Relaxed structures: InAlPAs

In InAlPAs, one P atom in 8 was replaced by Si, Se or Te. All runs used one cell of 32 atoms, in which the atoms and the lattice relaxed.

Si substituting for P in InAlPAs (Pmm2), 1 in 8, relaxed in PBEsol:
{"group": "Fmm2", "cell": {"a": 16.271, "b": 16.376, "c": 11.595}, "sites": [["Al", "8d", 0.1238, 0, 0.8709], ["Al", "8d", 0.1288, 0, 0.3721], ["Al", "16e", 0.1247, 0.2499, 0.3701], ["As", "16e", 0.1244, 0.1254, 0.9884], ["As", "16e", 0.1262, 0.1256, 0.4899], ["In", "8c", 0, 0.1233, 0.131], ["In", "8c", 0, 0.1245, 0.628], ["In", "16e", 0.2488, 0.1255, 0.13], ["P", "4a", 0, 0, 0.7594], ["P", "8b", 0.25, 0.25, 0.2608], ["P", "8c", 0, 0.2492, 0.7589], ["P", "8d", 0.2477, 0, 0.7596], ["Si", "4a", 0, 0, 0.2644]]}

Se substituting for P in InAlPAs (Pmm2), 1 in 8, relaxed in PBEsol:
{"group": "Fmm2", "cell": {"a": 16.318, "b": 16.394, "c": 11.63}, "sites": [["Al", "8d", 0.1244, 0, 0.8703], ["Al", "8d", 0.1321, 0, 0.3771], ["Al", "16e", 0.1257, 0.25, 0.3704], ["As", "16e", 0.1247, 0.1258, 0.4898], ["As", "16e", 0.1272, 0.125, 0.9879], ["In", "8c", 0, 0.1242, 0.6306], ["In", "8c", 0, 0.1341, 0.1208], ["In", "16e", 0.2494, 0.1255, 0.6305], ["P", "4a", 0, 0, 0.7615], ["P", "8b", 0.25, 0.25, 0.2609], ["P", "8c", 0, 0.2487, 0.7625], ["P", "8d", 0.2485, 0, 0.7598], ["Se", "4a", 0, 0, 0.2605]]}

Te substituting for P in InAlPAs (Pmm2), 1 in 8, relaxed in PBEsol:
{"group": "Fmm2", "cell": {"a": 16.344, "b": 16.395, "c": 11.713}, "sites": [["Al", "8d", 0.1233, 0, 0.8702], ["Al", "8d", 0.1395, 0, 0.3838], ["Al", "16e", 0.1259, 0.2496, 0.3693], ["As", "16e", 0.1255, 0.1268, 0.4917], ["As", "16e", 0.1283, 0.1256, 0.9861], ["In", "8c", 0, 0.1233, 0.631], ["In", "8c", 0, 0.1403, 0.1138], ["In", "16e", 0.25, 0.126, 0.1316], ["P", "4a", 0, 0, 0.762], ["P", "8b", 0.25, 0.25, 0.2613], ["P", "8c", 0, 0.2477, 0.7625], ["P", "8d", 0.2462, 0, 0.7596], ["Te", "4a", 0, 0, 0.2589]]}
